Orthorhombic VW2TaO8 from first principles

This crystal was built from VNb2TaO8 (Cmm2; itself made from NbO2 by substitution) by replacing Nb by W.

The geometry is from r2SCAN (VASP, 520 eV cutoff) under symmetry constraints. Values from PBEsol (VASP) and the machine-learned potential SevenNet-0 follow a separate relaxation.

Computing times, on virtual CPUs of a shared Intel Xeon server
Method | k-points | One run
r2SCAN (VASP) | 6×6×5 | not given
r2SCAN (GPAW) | 6×6×5 | 3.4 min on 8 CPUs
PBEsol (VASP) | 6×6×5 | not given
LAK (VASP) | 6×6×5 | not given
SevenNet-0 | n/a | under 1 s on 1 CPU
One run is the wall time to compute the 12-atom cell from scratch, at fixed geometry with those k-points, plus any analysis of its bands, orbitals and charges, which differs between methods.

The density of states is a broadened average over interpolated bands, and can be 20% or more from the value at the Fermi level itself.

The crystal is orthorhombic, Cmm2 (No. 35), with a = 6.805 Å, b = 6.838 Å, c = 5.668 Å. Its sites are O 4e (0, 0.291, 0.009), 4d (0.218, 0, 0.243), 4e (0, 0.276, 0.503), 4d (0.201, 0, 0.752); V 2a (0, 0, 0.467); W 2b (0, 1/2, 0.275), 2a (0, 0, 0.014); Ta 2b (0, 1/2, 0.733).

Method | Formation energy (eV/atom) | Volume per atom (Å³) | Density of states within 0.4 eV of E_F (states/eV per atom)
r2SCAN | −2.419 | 10.99 | 0.36
PBEsol | −2.303 | 10.89 | 0.41
SevenNet-0 | n/a | 11.96 | n/a

It has no band gap in r2SCAN, and the states at the Fermi level are mainly V d and W d.

At 0 K, SevenNet-0 finds it unstable against strain.